Relaxed structures: Nb2W2Se5Te3

In Nb2W2Se5Te3, one Te atom in 9 (site 1 of 3) was replaced by Sb or I. All runs used one cell of 36 atoms, in which the atoms and the lattice relaxed.

Nb2W2Se5Te3 (P3m1), relaxed in PBE+D3(BJ) (VASP):
{"group": "P3m1", "cell": {"a": 3.429, "c": 26.0}, "sites": [["Nb", "1a", 0, 0, 0.3766], ["Nb", "1b", "1/3", "2/3", 0.6159], ["Se", "1a", 0, 0, 0.0625], ["Se", "1a", 0, 0, 0.5529], ["Se", "1b", "1/3", "2/3", 0.3122], ["Se", "1b", "1/3", "2/3", 0.4411], ["Se", "1b", "1/3", "2/3", 0.8101], ["Te", "1a", 0, 0, 0.1966], ["Te", "1a", 0, 0, 0.6913], ["Te", "1b", "1/3", "2/3", 0.9441], ["W", "1a", 0, 0, 0.8722], ["W", "1b", "1/3", "2/3", 0.1245]]}

Sb substituting for Te (site 1 of 3) in Nb2W2Se5Te3 (P3m1), 1 in 9, relaxed in PBE+D3(BJ) (VASP):
{"group": "P31m", "cell": {"a": 5.938, "c": 25.871}, "sites": [["Nb", "1a", 0, 0, 0.3764], ["Nb", "2b", "1/3", "2/3", 0.3756], ["Nb", "3c", 0, 0.6666, 0.6164], ["Sb", "1a", 0, 0, 0.1988], ["Se", "1a", 0, 0, 0.0614], ["Se", "1a", 0, 0, 0.553], ["Se", "2b", "1/3", "2/3", 0.0617], ["Se", "2b", "1/3", "2/3", 0.553], ["Se", "3c", 0, 0.6657, 0.4408], ["Se", "3c", 0, 0.6666, 0.8108], ["Se", "3c", 0, 0.6686, 0.3111], ["Te", "1a", 0, 0, 0.6921], ["Te", "2b", "1/3", "2/3", 0.1954], ["Te", "2b", "1/3", "2/3", 0.6921], ["Te", "3c", 0, 0.6667, 0.9455], ["W", "1a", 0, 0, 0.8731], ["W", "2b", "1/3", "2/3", 0.8732], ["W", "3c", 0, 0.6694, 0.1231]]}

I substituting for Te (site 1 of 3) in Nb2W2Se5Te3 (P3m1), 1 in 9, relaxed in PBE+D3(BJ) (VASP):
{"group": "P31m", "cell": {"a": 5.936, "c": 25.94}, "sites": [["I", "1a", 0, 0, 0.1996], ["Nb", "1a", 0, 0, 0.3748], ["Nb", "2b", "1/3", "2/3", 0.3748], ["Nb", "3c", 0, 0.6667, 0.6146], ["Se", "1a", 0, 0, 0.0663], ["Se", "1a", 0, 0, 0.5513], ["Se", "2b", "1/3", "2/3", 0.0641], ["Se", "2b", "1/3", "2/3", 0.5513], ["Se", "3c", 0, 0.6666, 0.3101], ["Se", "3c", 0, 0.6666, 0.8102], ["Se", "3c", 0, 0.6667, 0.4391], ["Te", "1a", 0, 0, 0.6901], ["Te", "2b", "1/3", "2/3", 0.201], ["Te", "2b", "1/3", "2/3", 0.6901], ["Te", "3c", 0, 0.6669, 0.9446], ["W", "1a", 0, 0, 0.8727], ["W", "2b", "1/3", "2/3", 0.8727], ["W", "3c", 0, 0.6586, 0.1272]]}
